Relaxed structures: Hf5RhCo4

In Hf5RhCo4, every Co atom was replaced by Ni, Ru or Ir. Each began in the structure of Hf5RhCo4, and the atoms and the lattice relaxed within its symmetry.

Hf5RhCo4 (P4/mmm), relaxed in PBEsol (Quantum ESPRESSO):
{"group": "P4/mmm", "cell": {"a": 3.111, "c": 15.845}, "sites": [["Co", "2h", 0.5, 0.5, 0.0967], ["Co", "2h", 0.5, 0.5, 0.2925], ["Hf", "1a", 0, 0, 0], ["Hf", "2g", 0, 0, 0.1949], ["Hf", "2g", 0, 0, 0.3909], ["Rh", "1d", 0.5, 0.5, 0.5]]}

Hf5RhNi4 (P4/mmm), unstable to distortion according to a learned potential, relaxed in PBEsol (Quantum ESPRESSO):
{"group": "P4/mmm", "cell": {"a": 3.158, "c": 15.773}, "sites": [["Hf", "1a", 0, 0, 0], ["Hf", "2g", 0, 0, 0.1976], ["Hf", "2g", 0, 0, 0.3949], ["Ni", "2h", 0.5, 0.5, 0.0978], ["Ni", "2h", 0.5, 0.5, 0.2978], ["Rh", "1d", 0.5, 0.5, 0.5]]}

Hf5RhRu4 (P4/mmm), relaxed in PBEsol (Quantum ESPRESSO):
{"group": "P4/mmm", "cell": {"a": 3.218, "c": 15.963}, "sites": [["Hf", "1a", 0, 0, 0], ["Hf", "2g", 0, 0, 0.1998], ["Hf", "2g", 0, 0, 0.3993], ["Rh", "1d", 0.5, 0.5, 0.5], ["Ru", "2h", 0.5, 0.5, 0.1003], ["Ru", "2h", 0.5, 0.5, 0.3011]]}

Hf5RhIr4 (P4/mmm), unstable to distortion according to a learned potential, relaxed in PBEsol (Quantum ESPRESSO):
{"group": "P4/mmm", "cell": {"a": 3.075, "c": 17.873}, "sites": [["Hf", "1a", 0, 0, 0], ["Hf", "2g", 0, 0, 0.2007], ["Hf", "2g", 0, 0, 0.4011], ["Ir", "2h", 0.5, 0.5, 0.1006], ["Ir", "2h", 0.5, 0.5, 0.3016], ["Rh", "1d", 0.5, 0.5, 0.5]]}

Hf5RhIr4 (P4/mmm), held on the lattice of Hf5RhCo4, relaxed in r2SCAN (VASP):
{"group": "P4/mmm", "cell": {"a": 3.126, "c": 15.95}, "sites": [["Hf", "1a", 0, 0, 0], ["Hf", "2g", 0, 0, 0.2009], ["Hf", "2g", 0, 0, 0.4011], ["Ir", "2h", 0.5, 0.5, 0.1005], ["Ir", "2h", 0.5, 0.5, 0.3014], ["Rh", "1d", 0.5, 0.5, 0.5]]}

Hf5RhIr4 (P4/mmm), held on the lattice of Hf5RhCo4, relaxed in PBEsol (Quantum ESPRESSO):
{"group": "P4/mmm", "cell": {"a": 3.111, "c": 15.846}, "sites": [["Hf", "1a", 0, 0, 0], ["Hf", "2g", 0, 0, 0.2009], ["Hf", "2g", 0, 0, 0.401], ["Ir", "2h", 0.5, 0.5, 0.1005], ["Ir", "2h", 0.5, 0.5, 0.3014], ["Rh", "1d", 0.5, 0.5, 0.5]]}
